Relaxed structures: Ta4Nb4CN3

One point defect at a time was put into Ta4Nb4CN3: C-on-N antisite (site 3 of 3); C interstitial; O interstitial. The perfect cell has 48 atoms. Its lattice was held, and the atoms relaxed.

A neutral C-on-N antisite (site 3 of 3) in Ta4Nb4CN3 (P3m1), 48-atom cell, relaxed in r2SCAN:
{"group": "P3m1", "cell": {"a": 6.226, "c": 19.496}, "sites": [["C", "1a", 0, 0, 0.2496], ["C", "1a", 0, 0, 0.7515], ["C", "3d", 0, 0.5, 0.2496], ["N", "1a", 0, 0, 0.4994], ["N", "1a", 0, 0, 0.9987], ["N", "3d", 0.0001, 0.5001, 0.7524], ["N", "3d", 0.0004, 0.5002, 0.9987], ["N", "3d", 0.5002, 0.0003, 0.4994], ["Nb", "1b", "1/3", "2/3", 0.1856], ["Nb", "1b", "1/3", "2/3", 0.688], ["Nb", "1c", "2/3", "1/3", 0.3136], ["Nb", "1c", "2/3", "1/3", 0.5627], ["Nb", "3d", 0.1667, 0.3334, 0.3137], ["Nb", "3d", 0.1667, 0.3335, 0.563], ["Nb", "3d", 0.333, 0.1665, 0.6882], ["Nb", "3d", 0.3334, 0.1667, 0.1856], ["Ta", "1b", "1/3", "2/3", 0.4384], ["Ta", "1b", "1/3", "2/3", 0.936], ["Ta", "1c", "2/3", "1/3", 0.0613], ["Ta", "1c", "2/3", "1/3", 0.8142], ["Ta", "3d", 0.1663, 0.3325, 0.814], ["Ta", "3d", 0.1667, 0.3333, 0.0616], ["Ta", "3d", 0.3333, 0.1666, 0.4382], ["Ta", "3d", 0.3335, 0.1668, 0.9358]]}

A neutral C-on-N antisite (site 3 of 3) in Ta4Nb4CN3 (P3m1), 48-atom cell, relaxed in PBEsol:
{"group": "P3m1", "cell": {"a": 6.201, "c": 19.335}, "sites": [["C", "1a", 0, 0, 0.2497], ["C", "1a", 0, 0, 0.751], ["C", "3d", 0, 0.5, 0.2497], ["N", "1a", 0, 0, 0.4999], ["N", "1a", 0, 0, 0.9988], ["N", "3d", 0.0001, 0.5, 0.7517], ["N", "3d", 0.0002, 0.5001, 0.9988], ["N", "3d", 0.5, 0.0001, 0.4999], ["Nb", "1b", "1/3", "2/3", 0.186], ["Nb", "1b", "1/3", "2/3", 0.6885], ["Nb", "1c", "2/3", "1/3", 0.3135], ["Nb", "1c", "2/3", "1/3", 0.5623], ["Nb", "3d", 0.1667, 0.3334, 0.3136], ["Nb", "3d", 0.1667, 0.3335, 0.5626], ["Nb", "3d", 0.3334, 0.1667, 0.1859], ["Nb", "3d", 0.3336, 0.1668, 0.6883], ["Ta", "1b", "1/3", "2/3", 0.4389], ["Ta", "1b", "1/3", "2/3", 0.9364], ["Ta", "1c", "2/3", "1/3", 0.061], ["Ta", "1c", "2/3", "1/3", 0.8134], ["Ta", "3d", 0.1665, 0.333, 0.8134], ["Ta", "3d", 0.1667, 0.3333, 0.0612], ["Ta", "3d", 0.3333, 0.1666, 0.4388], ["Ta", "3d", 0.3335, 0.1668, 0.9362]]}

A neutral C interstitial in Ta4Nb4CN3 (P3m1), 48-atom cell, relaxed in r2SCAN:
{"group": "P3m1", "cell": {"a": 6.226, "c": 19.496}, "sites": [["C", "1a", 0, 0, 0.246], ["C", "1a", 0, 0, 0.491], ["C", "3d", 0.0002, 0.5001, 0.2458], ["N", "1a", 0, 0, 0.6246], ["N", "1a", 0, 0, 0.7574], ["N", "1a", 0, 0, 0.9966], ["N", "3d", 0.0055, 0.5028, 0.4958], ["N", "3d", 0.5007, 0.0013, 0.9966], ["N", "3d", 0.505, 0.0099, 0.7512], ["Nb", "1b", "1/3", "2/3", 0.1821], ["Nb", "1b", "1/3", "2/3", 0.6903], ["Nb", "1c", "2/3", "1/3", 0.3092], ["Nb", "1c", "2/3", "1/3", 0.5594], ["Nb", "3d", 0.1638, 0.3275, 0.5603], ["Nb", "3d", 0.1666, 0.3332, 0.3098], ["Nb", "3d", 0.3297, 0.1649, 0.6863], ["Nb", "3d", 0.3332, 0.1666, 0.1821], ["Ta", "1b", "1/3", "2/3", 0.4321], ["Ta", "1b", "1/3", "2/3", 0.934], ["Ta", "1c", "2/3", "1/3", 0.0593], ["Ta", "1c", "2/3", "1/3", 0.8154], ["Ta", "3d", 0.1668, 0.3335, 0.0589], ["Ta", "3d", 0.1675, 0.3351, 0.813], ["Ta", "3d", 0.3325, 0.1662, 0.934], ["Ta", "3d", 0.334, 0.167, 0.4338]]}

A neutral C interstitial in Ta4Nb4CN3 (P3m1), 48-atom cell, relaxed in PBEsol:
{"group": "P3m1", "cell": {"a": 6.201, "c": 19.335}, "sites": [["C", "1a", 0, 0, 0.2462], ["C", "1a", 0, 0, 0.4915], ["C", "3d", 0.0003, 0.5001, 0.246], ["N", "1a", 0, 0, 0.6244], ["N", "1a", 0, 0, 0.7566], ["N", "1a", 0, 0, 0.9966], ["N", "3d", 0.0048, 0.5024, 0.4963], ["N", "3d", 0.5007, 0.0013, 0.9966], ["N", "3d", 0.504, 0.0081, 0.7505], ["Nb", "1b", "1/3", "2/3", 0.1824], ["Nb", "1b", "1/3", "2/3", 0.6905], ["Nb", "1c", "2/3", "1/3", 0.3091], ["Nb", "1c", "2/3", "1/3", 0.5585], ["Nb", "3d", 0.1639, 0.3277, 0.5601], ["Nb", "3d", 0.1666, 0.3332, 0.3096], ["Nb", "3d", 0.3291, 0.1646, 0.6869], ["Nb", "3d", 0.3332, 0.1666, 0.1824], ["Ta", "1b", "1/3", "2/3", 0.4331], ["Ta", "1b", "1/3", "2/3", 0.9345], ["Ta", "1c", "2/3", "1/3", 0.0589], ["Ta", "1c", "2/3", "1/3", 0.8144], ["Ta", "3d", 0.1668, 0.3335, 0.0585], ["Ta", "3d", 0.1677, 0.3354, 0.8123], ["Ta", "3d", 0.3327, 0.1663, 0.9344], ["Ta", "3d", 0.3345, 0.1673, 0.4342]]}

A neutral O interstitial in Ta4Nb4CN3 (P3m1), 48-atom cell, relaxed in r2SCAN:
{"group": "P3m1", "cell": {"a": 6.226, "c": 19.496}, "sites": [["C", "1a", 0, 0, 0.249], ["C", "3d", 0.0005, 0.5003, 0.249], ["N", "1a", 0, 0, 0.4943], ["N", "1a", 0, 0, 0.7577], ["N", "1a", 0, 0, 0.9993], ["N", "3d", 0.0112, 0.5056, 0.4985], ["N", "3d", 0.5008, 0.0016, 0.9991], ["N", "3d", 0.5064, 0.0129, 0.7533], ["Nb", "1b", "1/3", "2/3", 0.1849], ["Nb", "1b", "1/3", "2/3", 0.6939], ["Nb", "1c", "2/3", "1/3", 0.3136], ["Nb", "1c", "2/3", "1/3", 0.5586], ["Nb", "3d", 0.1662, 0.3325, 0.3129], ["Nb", "3d", 0.1686, 0.3372, 0.563], ["Nb", "3d", 0.3333, 0.1666, 0.1852], ["Nb", "3d", 0.3368, 0.1684, 0.6885], ["O", "1a", 0, 0, 0.626], ["Ta", "1b", "1/3", "2/3", 0.4345], ["Ta", "1b", "1/3", "2/3", 0.9359], ["Ta", "1c", "2/3", "1/3", 0.0622], ["Ta", "1c", "2/3", "1/3", 0.8175], ["Ta", "3d", 0.1667, 0.3334, 0.0615], ["Ta", "3d", 0.1679, 0.3358, 0.8145], ["Ta", "3d", 0.332, 0.166, 0.9364], ["Ta", "3d", 0.3354, 0.1677, 0.4376]]}

A neutral O interstitial in Ta4Nb4CN3 (P3m1), 48-atom cell, relaxed in PBEsol:
{"group": "P3m1", "cell": {"a": 6.201, "c": 19.335}, "sites": [["C", "1a", 0, 0, 0.2491], ["C", "3d", 0.0005, 0.5002, 0.2491], ["N", "1a", 0, 0, 0.495], ["N", "1a", 0, 0, 0.7568], ["N", "1a", 0, 0, 0.9993], ["N", "3d", 0.0089, 0.5044, 0.499], ["N", "3d", 0.5007, 0.0014, 0.9991], ["N", "3d", 0.5049, 0.0099, 0.7527], ["Nb", "1b", "1/3", "2/3", 0.1853], ["Nb", "1b", "1/3", "2/3", 0.6933], ["Nb", "1c", "2/3", "1/3", 0.3133], ["Nb", "1c", "2/3", "1/3", 0.5589], ["Nb", "3d", 0.1663, 0.3326, 0.3127], ["Nb", "3d", 0.1678, 0.3357, 0.5625], ["Nb", "3d", 0.3334, 0.1667, 0.1855], ["Nb", "3d", 0.3355, 0.1678, 0.6891], ["O", "1a", 0, 0, 0.626], ["Ta", "1b", "1/3", "2/3", 0.4353], ["Ta", "1b", "1/3", "2/3", 0.9365], ["Ta", "1c", "2/3", "1/3", 0.0617], ["Ta", "1c", "2/3", "1/3", 0.8166], ["Ta", "3d", 0.1667, 0.3335, 0.0611], ["Ta", "3d", 0.1678, 0.3355, 0.814], ["Ta", "3d", 0.3323, 0.1662, 0.9369], ["Ta", "3d", 0.3353, 0.1676, 0.438]]}
